Relaxed structures: In2Si2O7

The amount of W in In2Si2O7 was varied, by putting it in place of one Si atom in cells of 33 and 22 atoms. In each cell the atoms and the lattice relaxed.

W substituting for Si in In2Si2O7 (C2/m), 16.7% W, spin-polarized, relaxed in r2SCAN:
33
Lattice="-5.5728 0 -4.7488 -4.3565 -4.3595 4.7335 -4.3565 4.3595 4.7335" pbc="T T T"
W -4.218 0 -2.821
O -6.05 0 -2.218
Si -7.622 0 -1.957
O -7.992 -1.352 -1.124
O -7.992 1.352 -1.124
O -3.736 0 -1.017
In -6.578 -2.609 -0.137
In -6.578 2.609 -0.137
O -8.501 -2.791 0.903
O -8.501 2.791 0.903
O -5.288 -1.366 1.063
O -5.288 1.366 1.063
O -9.547 0 1.351
O -2.822 0 1.372
Si -5.607 0 1.92
O -7.171 0 2.293
Si -8.71 0 2.754
O -11.517 0 3.386
O -4.855 0 3.369
O -5.67 -3.012 3.707
O -8.976 -1.346 3.681
O -8.976 1.346 3.681
O -5.67 3.012 3.707
In -4.377 -1.621 4.676
In -4.377 1.621 4.676
In -7.655 -2.661 4.87
In -7.655 2.661 4.87
O -6.331 -1.336 5.786
O -6.331 1.336 5.786
O -10.787 0 6.187
Si -6.677 0 6.676
O -8.291 0 6.918
Si -9.794 0 7.538

W substituting for Si in In2Si2O7 (C2/m), 16.7% W, spin-polarized, relaxed in PBEsol:
33
Lattice="-5.6088 0 -4.7844 -4.3412 -4.389 4.718 -4.3412 4.389 4.718" pbc="T T T"
W -4.264 0 -2.813
O -6.095 0 -2.375
Si -7.681 0 -2.009
O -7.999 -1.358 -1.153
O -7.999 1.358 -1.153
O -3.753 0 -1.067
In -6.579 -2.634 -0.173
In -6.579 2.634 -0.173
O -8.546 -2.862 0.872
O -8.546 2.862 0.872
O -5.27 -1.38 1.021
O -5.27 1.38 1.021
O -9.554 0 1.299
O -2.849 0 1.347
Si -5.578 0 1.881
O -7.155 0 2.229
Si -8.697 0 2.701
O -4.83 0 3.345
O -11.533 0 3.356
O -8.956 -1.362 3.625
O -8.956 1.362 3.625
O -5.68 -3.03 3.704
O -5.68 3.03 3.704
In -4.367 -1.627 4.663
In -4.367 1.627 4.663
In -7.634 -2.648 4.846
In -7.634 2.648 4.846
O -6.298 -1.348 5.787
O -6.298 1.348 5.787
O -10.825 0 6.191
Si -6.653 0 6.67
O -8.285 0 6.878
Si -9.785 0 7.52

W substituting for Si in In2Si2O7 (C2/m), 16.7% W, spin-polarized, relaxed in r2SCAN+rVV10:
33
Lattice="-5.5703 0 -4.7438 -4.3444 -4.3377 4.7166 -4.3444 4.3377 4.7166" pbc="T T T"
W -4.212 0 -2.817
O -6.042 0 -2.205
Si -7.618 0 -1.966
O -7.991 -1.354 -1.139
O -7.991 1.354 -1.139
O -3.74 0 -1.014
In -6.567 -2.588 -0.146
In -6.567 2.588 -0.146
O -8.481 -2.763 0.904
O -8.481 2.763 0.904
O -5.273 -1.367 1.059
O -5.273 1.367 1.059
O -9.536 0 1.334
O -2.813 0 1.357
Si -5.592 0 1.911
O -7.158 0 2.27
Si -8.696 0 2.73
O -11.5 0 3.375
O -4.846 0 3.36
O -5.665 -2.991 3.684
O -8.96 -1.345 3.657
O -8.96 1.345 3.657
O -5.665 2.991 3.684
In -4.366 -1.62 4.66
In -4.366 1.62 4.66
In -7.637 -2.64 4.846
In -7.637 2.64 4.846
O -6.307 -1.336 5.771
O -6.307 1.336 5.771
O -10.762 0 6.15
Si -6.654 0 6.657
O -8.269 0 6.885
Si -9.774 0 7.5

W substituting for Si in In2Si2O7 (C2/m), 16.7% W, spin-polarized, relaxed in HSE06:
33
Lattice="-5.5302 0 -4.7316 -4.3526 -4.3594 4.7509 -4.3526 4.3594 4.7509" pbc="T T T"
W -4.168 0 -2.839
O -6.003 0 -2.178
Si -7.561 0 -1.929
O -7.943 -1.349 -1.097
O -7.943 1.349 -1.097
O -3.713 0 -1.002
In -6.554 -2.61 -0.114
In -6.554 2.61 -0.114
O -8.451 -2.766 0.928
O -8.451 2.766 0.928
O -5.287 -1.361 1.08
O -5.287 1.361 1.08
O -9.522 0 1.394
O -2.827 0 1.395
Si -5.599 0 1.942
O -7.157 0 2.341
Si -8.695 0 2.802
O -11.459 0 3.414
O -4.843 0 3.389
O -5.643 -3.013 3.731
O -8.959 -1.342 3.732
O -8.959 1.342 3.732
O -5.643 3.013 3.731
In -4.367 -1.618 4.692
In -4.367 1.618 4.692
In -7.644 -2.683 4.894
In -7.644 2.683 4.894
O -6.338 -1.335 5.79
O -6.338 1.335 5.79
O -10.733 0 6.208
Si -6.665 0 6.686
O -8.267 0 6.966
Si -9.77 0 7.579

W substituting for Si in In2Si2O7 (C2/m), 25% W, spin-polarized, relaxed in r2SCAN:
22
Lattice="-6.5968 -0.0007 -0.0079 2.2532 -4.3785 4.7978 2.2541 4.3794 4.7981" pbc="T T T"
O -3.158 0.009 1.446
W -5.271 0.006 1.909
O -0.641 -0.004 2.128
Si -2.112 0.006 2.754
O -2.405 -1.32 3.667
O -2.398 1.332 3.666
O 0.943 -3.006 3.795
O 1.55 0.009 3.791
O 0.945 3.023 3.796
In -1.015 -2.602 4.68
In -1.011 2.618 4.681
In 2.215 -1.627 4.906
In 2.217 1.644 4.907
O -2.9 -2.776 5.743
O -2.897 2.789 5.742
O 0.246 -1.351 5.92
O 0.247 1.366 5.921
O 2.688 0.008 6.277
Si -0.023 0.008 6.817
O -1.562 0.008 7.296
Si 3.48 0.008 7.698
O 0.791 0.008 8.247

W substituting for Si in In2Si2O7 (C2/m), 25% W, spin-polarized, relaxed in PBEsol:
22
Lattice="-6.5987 0.0002 -0.0594 2.2918 -4.4231 4.8283 2.2915 4.4235 4.8288" pbc="T T T"
O -3.21 0.007 1.491
W -5.3 0.007 1.904
O -0.639 0.007 2.12
Si -2.127 0.007 2.775
O -2.386 -1.332 3.688
O -2.386 1.346 3.688
O 0.99 -3.033 3.79
O 1.61 0.007 3.776
O 0.99 3.048 3.791
In -0.966 -2.629 4.679
In -0.966 2.644 4.679
In 2.262 -1.66 4.937
In 2.262 1.674 4.937
O -2.884 -2.858 5.747
O -2.885 2.873 5.746
O 0.322 -1.367 5.93
O 0.323 1.382 5.929
O 2.748 0.007 6.286
Si 0.064 0.007 6.831
O -1.49 0.008 7.274
Si 3.544 0.008 7.723
O 0.874 0.007 8.277

W substituting for Si in In2Si2O7 (C2/m), 25% W, spin-polarized, relaxed in r2SCAN+rVV10:
22
Lattice="-6.5888 -0.0022 -0.0128 2.253 -4.3539 4.7879 2.2559 4.3545 4.7871" pbc="T T T"
O -3.15 0.007 1.428
W -5.256 0.006 1.905
O -0.636 -0.003 2.113
Si -2.109 0.004 2.735
O -2.409 -1.319 3.647
O -2.403 1.329 3.647
O 0.942 -2.983 3.781
O 1.521 0.01 3.793
O 0.945 2.998 3.782
In -1.007 -2.579 4.667
In -1.006 2.593 4.667
In 2.218 -1.625 4.891
In 2.219 1.643 4.895
O -2.882 -2.746 5.74
O -2.879 2.758 5.74
O 0.256 -1.353 5.914
O 0.256 1.367 5.915
O 2.687 0.007 6.258
Si -0.014 0.006 6.806
O -1.553 0.005 7.279
Si 3.479 0.007 7.676
O 0.798 0.007 8.235

W substituting for Si in In2Si2O7 (C2/m), 25% W, spin-polarized, relaxed in HSE06:
22
Lattice="-6.5769 -0.0004 0.0157 2.2294 -4.3784 4.7916 2.2299 4.3786 4.7914" pbc="T T T"
O -3.135 0.007 1.443
W -5.24 0.006 1.91
O -0.633 0.005 2.139
Si -2.095 0.007 2.759
O -2.388 -1.316 3.673
O -2.387 1.33 3.672
O 0.922 -3.01 3.813
O 1.558 0.007 3.786
O 0.922 3.024 3.813
In -1.036 -2.607 4.685
In -1.035 2.622 4.685
In 2.186 -1.615 4.907
In 2.187 1.629 4.906
O -2.915 -2.77 5.739
O -2.914 2.783 5.738
O 0.205 -1.344 5.911
O 0.205 1.358 5.911
O 2.641 0.007 6.29
Si -0.062 0.007 6.814
O -1.593 0.007 7.316
Si 3.432 0.007 7.709
O 0.756 0.007 8.241
